Relaxed structures: Ru3Pt

In Ru3Pt, every Ru atom was replaced by Rh or Ir. Each began in the structure of Ru3Pt, and the atoms and the lattice relaxed within its symmetry.

Ru3Pt (P-6m2), relaxed in PBE (Quantum ESPRESSO):
{"group": "P-6m2", "cell": {"a": 2.74, "c": 8.752}, "sites": [["Pt", "1e", "2/3", "1/3", 0], ["Ru", "1f", "2/3", "1/3", 0.5], ["Ru", "2h", "1/3", "2/3", 0.2625]]}

Ru3Pt (P-6m2), relaxed in r2SCAN (our DFT code):
{"group": "P-6m2", "cell": {"a": 2.724, "c": 8.695}, "sites": [["Pt", "1e", "2/3", "1/3", 0], ["Ru", "1f", "2/3", "1/3", 0.5], ["Ru", "2h", "1/3", "2/3", 0.2628]]}

Rh3Pt (P-6m2), relaxed in PBEsol (our DFT code):
{"group": "P-6m2", "cell": {"a": 2.702, "c": 8.834}, "sites": [["Pt", "1e", "2/3", "1/3", 0], ["Rh", "1f", "2/3", "1/3", 0.5], ["Rh", "2h", "1/3", "2/3", 0.2569]]}

Rh3Pt (P-6m2), relaxed in PBE (Quantum ESPRESSO):
{"group": "P-6m2", "cell": {"a": 2.74, "c": 8.947}, "sites": [["Pt", "1e", "2/3", "1/3", 0], ["Rh", "1f", "2/3", "1/3", 0.5], ["Rh", "2h", "1/3", "2/3", 0.2568]]}

Ir3Pt (P-6m2), relaxed in PBEsol (our DFT code):
{"group": "P-6m2", "cell": {"a": 2.729, "c": 8.914}, "sites": [["Ir", "1f", "2/3", "1/3", 0.5], ["Ir", "2h", "1/3", "2/3", 0.2561], ["Pt", "1e", "2/3", "1/3", 0]]}

Ir3Pt (P-6m2), relaxed in PBE (Quantum ESPRESSO):
{"group": "P-6m2", "cell": {"a": 2.758, "c": 9.016}, "sites": [["Ir", "1f", "2/3", "1/3", 0.5], ["Ir", "2h", "1/3", "2/3", 0.2564], ["Pt", "1e", "2/3", "1/3", 0]]}

Ir3Pt (P-6m2), relaxed in r2SCAN (our DFT code):
{"group": "P-6m2", "cell": {"a": 2.739, "c": 8.956}, "sites": [["Ir", "1f", "2/3", "1/3", 0.5], ["Ir", "2h", "1/3", "2/3", 0.2567], ["Pt", "1e", "2/3", "1/3", 0]]}

Ir3Pt (P-6m2), relaxed in LDA (SIESTA):
{"group": "P-6m2", "cell": {"a": 2.717, "c": 8.882}, "sites": [["Ir", "1f", "2/3", "1/3", 0.5], ["Ir", "2h", "1/3", "2/3", 0.2557], ["Pt", "1e", "2/3", "1/3", 0]]}
